MnNi3Co3Pt (P4mm)

This crystal was modelled from MnFe3Co3Pt (P4mm; itself made from MnFe3 by substitution) by replacing Fe by Ni.

Structure relaxed by PBEsol in our DFT code. Also run on that structure: r2SCAN (Quantum ESPRESSO) and TM (VASP). Relaxed separately: the machine-learned potential PET-OMat-S.

Computing times, on virtual CPUs of a shared AMD EPYC server
Method | k-points | One run
PBEsol (our DFT code) | 11×11×6 | 2.8 min on 1 CPU
r2SCAN (Quantum ESPRESSO) | 11×11×6 | not given
TM (VASP) | 11×11×6 | not given
HSE06 (our DFT code) | 9×9×5 | 2.1 min on 16 CPUs
PET-OMat-S | n/a | under 1 s on 1 CPU
PBEsol+DMFT (w2dynamics) | 12×12×6 | not given
One run is the wall time to compute the 8-atom cell from scratch, at fixed geometry with those k-points, plus any analysis of its bands, orbitals and charges, which differs between methods. DMFT's k-points and times are for primitive cells, which can have fewer atoms, and one run covers its bands and all the iterations of its loop.

The formation energy's elemental references include antiferromagnetic fcc Mn. TM is Tao and Mo's meta-GGA, which comes from an expansion of the density matrix. The density of states is a broadened average over interpolated bands, and can be 20% or more from the value at the Fermi level itself. Bulk MnNi3Co3Pt was computed with parallel spins. At its relaxed geometry under PBEsol, the lower of two antiparallel starts ends within 15 meV per magnetic atom, so the true order is left open.

Tetragonal, P4mm (No. 99), with a = 3.578 Å, c = 7.065 Å
Mn 1b (1/2, 1/2, 0.503)
Ni 2c (0, 1/2, 0.764), 1b (1/2, 1/2, 0.003)
Co 2c (0, 1/2, 0.230), 1a (0, 0, 0.004)
Pt 1a (0, 0, 0.501)

Formation energy (eV/atom): PBEsol gives −0.046, PET-OMat-S gives −0.066
Spin moment per atom (μB): PBEsol gives 1.30, r2SCAN gives 1.47, TM gives 1.34
Volume per atom (Å³): PBEsol gives 11.30, PET-OMat-S gives 11.78
Bulk modulus (GPa): PET-OMat-S gives 165
Density of states at E_F (states/eV per atom): PBEsol gives 0.96, r2SCAN gives 0.65, TM gives 0.81

It has no band gap in PBEsol, and the states at the Fermi level are mainly Co d and Ni d. Dynamical mean-field theory (PBEsol+DMFT in w2dynamics; U = 7.3 eV and J = 0.88 eV on Co d; U = 6 eV and J = 0.76 eV on Mn d; U = 8.5 eV and J = 0.93 eV on Ni d) describes the paramagnet at 600 K. Such results depend on U and J. The paramagnet is a metal whose carriers scatter off the localised d electrons of Mn, so no mass enhancement is given. It has unscreened d moments of up to 3.4 μB.

At 0 K, PET-OMat-S finds no imaginary vibration in a supercell of 32 atoms.